Crystal record: Pb3GeSi6 (R3m)

Pb3GeSi6 was derived from Sn3GeSi6 (R3m; itself made from Si by substitution) by replacing Sn by Pb.

The geometry is from PBEsol (420 eV cutoff) under symmetry constraints. Values from the machine-learned potential PET-MAD-S 1.6 follow a separate relaxation.

Computing times, on virtual CPUs of a shared Intel Xeon (Granite Rapids) server
Method | k-points | One run
PBEsol | 8×8×8 | 4 min on 1 CPU
r2SCAN+SOC | 8×8×8 | 8.1 min on 4 CPUs
PET-MAD-S 1.6 | n/a | under 1 s on 1 CPU
One run is the wall time to compute the 10-atom cell from scratch, at fixed geometry with those k-points, plus any analysis of its bands, orbitals and charges, which differs between methods.

The density of states is a broadened average over interpolated bands, and can be 20% or more from the value at the Fermi level itself. The orbitals' densities at the program's own Fermi level add up to more than the PBEsol density of states. Two such values in three are over 10% too low, and some by half.

The crystal is trigonal (R3m). Its primitive cell in JSON:
{"lattice_angstrom": [[2.0723, 3.5893, 0.0], [-2.0723, 3.5893, 0.0], [0.0, -2.3928, 17.241]], "species": ["Si", "Si", "Si", "Si", "Si", "Si", "Ge", "Pb", "Pb", "Pb"], "fractional": [[0.9009, 0.9009, 0.7027], [0.1494, 0.1494, 0.4482], [0.4953, 0.4953, 0.4858], [0.1042, 0.1042, 0.3126], [0.3539, 0.3539, 0.0616], [0.6995, 0.6995, 0.0985], [0.9464, 0.9464, 0.8393], [0.302, 0.302, 0.906], [0.5471, 0.5471, 0.6414], [0.7513, 0.7513, 0.2539]]}

Property | PBEsol | PET-MAD-S 1.6
Formation energy (eV/atom) | 0.351 | 0.342
Volume per atom (Å³) | 25.65 | 26.22
Bulk modulus (GPa) | n/a | 60
Density of states at E_F (states/eV per atom) | 0.14 | n/a

It has no band gap in PBEsol.

At 0 K, PET-MAD-S 1.6 finds no imaginary vibration in a supercell of 40 atoms. In PBEsol it is unstable against its elements.